Relaxed structures: CsCN

Superlattices of CsCN and RbCN were built with (11-20) interfaces. Each has n planes of Cs and then n of Rb, and n was varied. Each stands free: its atoms and lattice relaxed, so the two kinds of layer share one in-plane lattice. The two pure crystals are given unstrained, in the same structure.

CsCN (R3m), relaxed in PBEsol (VASP):
{"group": "R3m", "cell": {"a": 5.684, "c": 7.804}, "sites": [["C", "3a", 0, 0, 0.5542], ["Cs", "3a", 0, 0, 0.9906], ["N", "3a", 0, 0, 0.4028]]}

CsCN (R3m), relaxed in WC (GPAW):
{"group": "R3m", "cell": {"a": 5.672, "c": 7.795}, "sites": [["C", "3a", 0, 0, 0.5541], ["Cs", "3a", 0, 0, 0.9904], ["N", "3a", 0, 0, 0.4031]]}

CsCN (R3m), relaxed in PBEsol+D3 (SIESTA):
{"group": "R3m", "cell": {"a": 5.595, "c": 7.761}, "sites": [["C", "3a", 0, 0, 0.5586], ["Cs", "3a", 0, 0, 0.9856], ["N", "3a", 0, 0, 0.4034]]}

CsRbC2N2 (Pm), 1 + 1 superlattice, relaxed in PBEsol (VASP):
{"group": "Pm", "cell": {"a": 4.09, "b": 5.582, "c": 6.026, "beta": 95.91}, "sites": [["C", "1a", 0.5775, 0, 0.4412], ["C", "1b", 0.5909, 0.5, 0.9475], ["Cs", "1b", 0.019, 0.5, 0.5099], ["N", "1a", 0.449, 0, 0.6081], ["N", "1b", 0.4149, 0.5, 0.0911], ["Rb", "1a", 0.0244, 0, 0.007]]}

CsRbC2N2 (Pm), 1 + 1 superlattice, relaxed in r2SCAN (VASP):
{"group": "Pm", "cell": {"a": 4.148, "b": 5.647, "c": 6.095, "beta": 95.9}, "sites": [["C", "1a", 0.5732, 0, 0.4418], ["C", "1b", 0.5914, 0.5, 0.9509], ["Cs", "1b", 0.0194, 0.5, 0.5096], ["N", "1a", 0.4517, 0, 0.6078], ["N", "1b", 0.4137, 0.5, 0.0892], ["Rb", "1a", 0.0263, 0, 0.0055]]}

CsRbC2N2 (Pm), 1 + 1 superlattice, relaxed in WC (GPAW):
{"group": "Pm", "cell": {"a": 4.084, "b": 5.576, "c": 6.022, "beta": 95.95}, "sites": [["C", "1a", 0.5768, 0, 0.4412], ["C", "1b", 0.5906, 0.5, 0.9475], ["Cs", "1b", 0.0188, 0.5, 0.5099], ["N", "1a", 0.449, 0, 0.6076], ["N", "1b", 0.4164, 0.5, 0.0913], ["Rb", "1a", 0.0239, 0, 0.0073]]}

CsRbC2N2 (Pc), 2 + 2 superlattice, relaxed in PBEsol (VASP):
{"group": "Pc", "cell": {"a": 4.09, "b": 11.163, "c": 6.023, "beta": 95.56}, "sites": [["C", "2a", 0.4118, 0.1193, 0.0452], ["C", "2a", 0.4156, 0.3757, 0.5632], ["Cs", "2a", 0.9768, 0.3719, 0.9983], ["N", "2a", 0.5674, 0.1177, 0.8898], ["N", "2a", 0.5721, 0.3536, 0.4136], ["Rb", "2a", 0.9807, 0.1206, 0.4852]]}

CsRbC2N2 (Pc), 2 + 2 superlattice, relaxed in r2SCAN (VASP):
{"group": "Pc", "cell": {"a": 4.139, "b": 11.293, "c": 6.098, "beta": 95.61}, "sites": [["C", "2a", 0.4138, 0.3746, 0.5612], ["C", "2a", 0.4168, 0.1186, 0.0434], ["Cs", "2a", 0.9739, 0.3715, 0.9992], ["N", "2a", 0.5676, 0.1174, 0.8896], ["N", "2a", 0.5702, 0.3532, 0.4154], ["Rb", "2a", 0.9822, 0.1205, 0.4864]]}

RbCN (R3m), relaxed in PBEsol (VASP):
{"group": "R3m", "cell": {"a": 5.457, "c": 7.384}, "sites": [["C", "3a", 0, 0, 0.5582], ["N", "3a", 0, 0, 0.3983], ["Rb", "3a", 0, 0, 0.9911]]}

RbCN (R3m), relaxed in WC (GPAW):
{"group": "R3m", "cell": {"a": 5.451, "c": 7.379}, "sites": [["C", "3a", 0, 0, 0.558], ["N", "3a", 0, 0, 0.3987], ["Rb", "3a", 0, 0, 0.9909]]}

RbCN (R3m), relaxed in PBEsol+D3 (SIESTA):
{"group": "R3m", "cell": {"a": 5.356, "c": 7.333}, "sites": [["C", "3a", 0, 0, 0.5622], ["N", "3a", 0, 0, 0.398], ["Rb", "3a", 0, 0, 0.9875]]}
